Tetragonal Ag4Si from first principles

The starting structure is a calculated one from the Alexandria database (agm003204724).

Method
Our DFT code relaxed the cell in PBEsol, with our DFT code's soft PAW datasets, plane waves to 420 eV, Gaussian smearing of 0.1 eV. A copy was also relaxed with the machine-learned potential PET-OMat-S.

Computing times, on virtual CPUs of a shared AMD EPYC server
Method | k-points | One run
PBEsol (our DFT code) | 6×6×6 | 62 s on 1 CPU
r2SCAN (VASP) | 6×6×6 | not given
v2-sregTM (VASP) | 6×6×6 | not given
HSE06 (our DFT code) | 6×6×6 | 94 s on 8 CPUs
HSEsol (our DFT code) | 6×6×6 | 83 s on 8 CPUs
PET-OMat-S | n/a | under 1 s on 1 CPU
One run is the wall time to compute the 10-atom cell from scratch, at fixed geometry with those k-points, plus any analysis of its bands, orbitals and charges, which differs between methods.

The density of states is a broadened average over interpolated bands, and can be 20% or more from the value at the Fermi level itself. The tight-binding model SCC-DFTB, with the hyb-0-1 Slater-Koster set (Szűcs et al., Appl. Surf.

Properties
Property | Method and value
Formation energy (eV/atom) | PBEsol gives 0.054, PET-OMat-S gives 0.080
Volume per atom (Å³) | PBEsol gives 16.73, PET-OMat-S gives 17.82
Bulk modulus (GPa) | PBEsol gives 101, PET-OMat-S gives 70
Density of states at E_F (states/eV per atom) | PBEsol gives 0.09
Shear modulus (GPa) | PBEsol gives 40, PET-OMat-S gives 30
Debye temperature from elasticity (K) | PBEsol gives 272, PET-OMat-S gives 240
Highest phonon at Γ (cm⁻¹) | PBEsol gives 343, PET-OMat-S gives 320

It has no band gap in PBEsol. It has none in HSE06 or HSEsol either. Sci. 212, 861 (2003) and 234, 173, 2004), Fermi smearing of 0.05 eV, disagrees on the volume per atom, giving 19.17 Å³.

Stability
At 0 K, PBEsol finds no imaginary vibration at the zone centre. In PBEsol it is unstable against its elements.

Structure
The crystal is tetragonal, P-421c (No. 114), with a = 5.414 Å, c = 5.707 Å. Its sites are Si 2a (0, 0, 0); Ag 8e (0.139, 0.260, 0.342).